Relaxed structures: SnGeO2

In SnGeO2, every Ge atom was replaced by Cu, Cd or Pb. Each began in the structure of SnGeO2, and the atoms and the lattice relaxed within its symmetry.

SnGeO2 (Cm), unstable to distortion according to a learned potential, relaxed in rVV10:
{"group": "Cm", "cell": {"a": 4.962, "b": 4.703, "c": 11.701, "beta": 92.09}, "sites": [["Ge", "2a", 0.3925, 0, 0.7688], ["Ge", "2a", 0.4591, 0.5, 0.5017], ["O", "2a", 0.0093, 0, 0.3332], ["O", "2a", 0.0105, 0, 0.8091], ["O", "2a", 0.0713, 0.5, 0.4618], ["O", "2a", 0.4704, 0, 0.9376], ["Sn", "2a", 0.03, 0, 0.9928], ["Sn", "2a", 0.0569, 0.5, 0.278]]}

SnCdO2 (Cm), unstable to distortion according to a learned potential, relaxed in rVV10:
{"group": "Cm", "cell": {"a": 5.34, "b": 4.8, "c": 10.405, "beta": 94.44}, "sites": [["Cd", "2a", 0.0316, 0.5, 0.2632], ["Cd", "2a", 0.0621, 0, 0.466], ["O", "2a", 0.3887, 0, 0.0595], ["O", "2a", 0.4643, 0.5, 0.246], ["O", "2a", 0.4798, 0.5, 0.6693], ["O", "2a", 0.5, 0, 0.4832], ["Sn", "2a", 0.0867, 0.5, 0.7053], ["Sn", "2a", 0.4869, 0.5, 0.0244]]}

SnPbO2 (Cm), unstable to distortion according to a learned potential, relaxed in rVV10:
{"group": "Cm", "cell": {"a": 5.183, "b": 4.873, "c": 12.125, "beta": 90.06}, "sites": [["O", "2a", 0.4493, 0.5, 0.317], ["O", "2a", 0.4585, 0, 0.9538], ["O", "2a", 0.4674, 0, 0.4493], ["O", "2a", 0.4761, 0.5, 0.8214], ["Pb", "2a", 0.0263, 0, 0.5005], ["Pb", "2a", 0.0341, 0.5, 0.7703], ["Sn", "2a", 0.0397, 0.5, 0.2718], ["Sn", "2a", 0.0487, 0, 0.9989]]}

SnCdO2 (Cm), held on the lattice of SnGeO2, relaxed in rVV10:
{"group": "Cm", "cell": {"a": 4.967, "b": 4.7, "c": 11.701, "beta": 92.11}, "sites": [["Cd", "2a", 0.0037, 0, 0.5404], ["Cd", "2a", 0.0201, 0.5, 0.7304], ["O", "2a", 0.0062, 0, 0.7471], ["O", "2a", 0.4341, 0.5, 0.3506], ["O", "2a", 0.4833, 0, 0.9202], ["O", "2a", 0.4868, 0, 0.5235], ["Sn", "2a", 0.005, 0.5, 0.3124], ["Sn", "2a", 0.0608, 0, 0.9586]]}
